Ta2TiAlN2 (P4/nmm)

Ta2TiAlN2 was modelled from Ta2MoAlN2 (P4/nmm; itself made from TaMoN by substitution) by replacing Mo by Ti.

PBEsol: plane-wave DFT, gave the structure
HSE06: hybrid DFT, relaxed for itself
PET-MAD-S 1.6: machine-learned potential, relaxed for itself

Computing times, on virtual CPUs of a shared Intel Xeon server
Method | k-points | One run
PBEsol | 11×11×2 | 64 s on 1 CPU
r2SCAN | 11×11×2 | 61 s on 1 CPU
HSE06 | 10×10×2 | 2.3 min on 4 CPUs
HSE03 | 10×10×2 | 2.4 min on 4 CPUs
PET-MAD-S 1.6 | n/a | under 1 s on 1 CPU
PBEsol+DMFT (w2dynamics) | 12×12×2 | not given
One run is the wall time to compute the 12-atom cell from scratch, at fixed geometry with those k-points, plus any analysis of its bands, orbitals and charges, which differs between methods. DMFT's k-points and times are for primitive cells, which can have fewer atoms, and one run covers its bands and all the iterations of its loop.

HSE06 tends to make a metal's bands too wide and its moments too large, so a GGA is often nearer to measurement. The density of states is a broadened average over interpolated bands, and can be 20% or more from the value at the Fermi level itself.

{"space_group": "P4/nmm (No. 129, origin choice 1)", "abc_angstrom": [3.04, 3.04, 15.892], "angles": [90, 90, 90], "sites": [["N", "2c", 0, 0.5, 0.1914], ["N", "2c", 0.5, 0, 0.3067], ["Al", "2c", 0, 0.5, 0.0513], ["Ti", "2c", 0.5, 0, 0.4495], ["Ta", "2c", 0, 0.5, 0.3307], ["Ta", "2c", 0.5, 0, 0.165]]}

Formation energy (eV/atom): PBEsol gives −0.760, HSE06 gives −0.703, PET-MAD-S 1.6 gives −0.773
Volume per atom (Å³): PBEsol gives 12.24, HSE06 gives 12.33, PET-MAD-S 1.6 gives 12.24
Bulk modulus (GPa): PBEsol gives 199, PET-MAD-S 1.6 gives 204
Density of states within 0.4 eV of E_F (states/eV per atom): PBEsol gives 0.57, HSE06 gives 0.37
Shear modulus (GPa): PBEsol gives 109, PET-MAD-S 1.6 gives 94
Debye temperature from elasticity (K): PBEsol gives 463, PET-MAD-S 1.6 gives 432

It has no band gap in PBEsol, and the states at the Fermi level are mainly Ti d and Ta d. It has none in HSE06 or HSE03 either. Dynamical mean-field theory (PBEsol+DMFT in w2dynamics; U = 4.6 eV and J = 0.57 eV on Ti d; a static U of 6 eV on N p) describes the paramagnet at 600 K. Such results depend on U and J, and some true Mott insulators stay metals. The paramagnet is a Fermi liquid. It has a mass enhancement of 1.1 and no large unscreened d moment.

At 0 K, PBEsol finds an imaginary vibration in a supercell of 384 atoms, which may only come from too few k-points.